Relaxed structures: In

In pure In, every In atom was replaced by Al, Ag or Sn. Each began in the structure of In, and the atoms and the lattice relaxed within its symmetry.

In (I4/mmm), relaxed in WC (GPAW) (doubtful: the cell's symmetry or starting geometry may have kept it from a lower structure):
{"group": "I4/mmm", "cell": {"a": 3.378, "c": 4.475}, "sites": [["In", "2a", 0, 0, 0]]}

In (I4/mmm), relaxed in rSCAN (VASP) (doubtful: the cell's symmetry or starting geometry may have kept it from a lower structure):
{"group": "I4/mmm", "cell": {"a": 3.411, "c": 4.521}, "sites": [["In", "2a", 0, 0, 0]]}

Al (Fm-3m), relaxed in rSCAN (VASP):
{"group": "Fm-3m", "cell": {"a": 3.988}, "sites": [["Al", "4a", 0, 0, 0]]}

Ag (Fm-3m), relaxed in WC (GPAW):
{"group": "Fm-3m", "cell": {"a": 4.062}, "sites": [["Ag", "4a", 0, 0, 0]]}

Ag (Fm-3m), relaxed in rSCAN (VASP):
{"group": "Fm-3m", "cell": {"a": 4.101}, "sites": [["Ag", "4a", 0, 0, 0]]}

Sn (I4/mmm), unstable to distortion according to a learned potential, relaxed in r2SCAN (VASP):
{"group": "I4/mmm", "cell": {"a": 3.529, "c": 4.378}, "sites": [["Sn", "2a", 0, 0, 0]]}

Sn (I4/mmm), unstable to distortion according to a learned potential, relaxed in WC (GPAW):
{"group": "I4/mmm", "cell": {"a": 3.498, "c": 4.33}, "sites": [["Sn", "2a", 0, 0, 0]]}

Sn (I4/mmm), unstable to distortion according to a learned potential, relaxed in rSCAN (VASP):
{"group": "I4/mmm", "cell": {"a": 3.531, "c": 4.368}, "sites": [["Sn", "2a", 0, 0, 0]]}
